Crystal record: Na3LiTa4O12 (R32)

This crystal was modelled from LiNbO3 (R-3c) by replacing Nb by Ta, then replacing 75% of the Li by Na in an ordered pattern.

How was it computed?
VASP relaxed the cell in r2SCAN, with PBE PAW potentials (Li_sv, O, Na_pv, Ta_pv), a 520 eV cutoff, Gaussian smearing of 0.02 eV. That geometry also served for mBJ (VASP). A copy was also relaxed with PBEsol (VASP).

Computing times, on virtual CPUs of a shared Intel Xeon server
Method | k-points | One run
r2SCAN (VASP) | 5×5×5 | 5.7 min on 2 CPUs
PBEsol (VASP) | 5×5×5 | 4.4 min on 1 CPU
mBJ (VASP) | 5×5×5 | 7.1 min on 2 CPUs
One run is the wall time to compute the 20-atom cell from scratch, at fixed geometry with those k-points, plus any analysis of its bands, orbitals and charges, which differs between methods.

Where are the atoms?
The crystal is trigonal (R32). Its primitive cell in extended XYZ format, in Å:
20
Lattice="-2.7128 -4.6988 0 2.7128 -4.6988 0 0 3.1325 9.0679" pbc="T T T"
Li 0 -3.133 1.133
Na 0 -6.265 5.667
Na 0 0 3.484
Na 0 -3.132 7.851
O -0.402 1.578 7.94
O -0.402 -4.711 3.395
O 1.568 -0.441 7.94
O -1.166 -1.995 3.395
O 0.384 -1.566 5.667
O 0.559 -7.831 1.133
O -1.548 -3.583 5.667
O 1.077 -4.998 1.133
O 1.165 -4.248 5.667
O -1.636 -5.966 1.133
O -1.166 -1.137 7.94
O 1.568 -2.691 3.395
Ta 0 0 0.028
Ta 0 -3.132 4.515
Ta 0 0 6.82
Ta 0 -6.265 2.239

What is known of its stability?
At 0 K, the machine-learned potential SevenNet-0 finds it unstable, with imaginary vibration at the zone centre (down to 117i cm⁻¹). Its r2SCAN energy of mixing from LiTaO3 and NaTaO3 in the R-3c structure is +13 meV/atom.

What does the calculation predict?
Method | Band gap (eV) | Formation energy (eV/atom) | Volume per atom (Å³)
r2SCAN | 3.38 | −2.924 | 11.56
mBJ | 4.27 | n/a | n/a
PBEsol | 2.83 | −2.726 | 11.60

In r2SCAN the gap is nearly direct in this ordered cell; the valence edge is mainly O p; the conduction edge is mainly Ta d.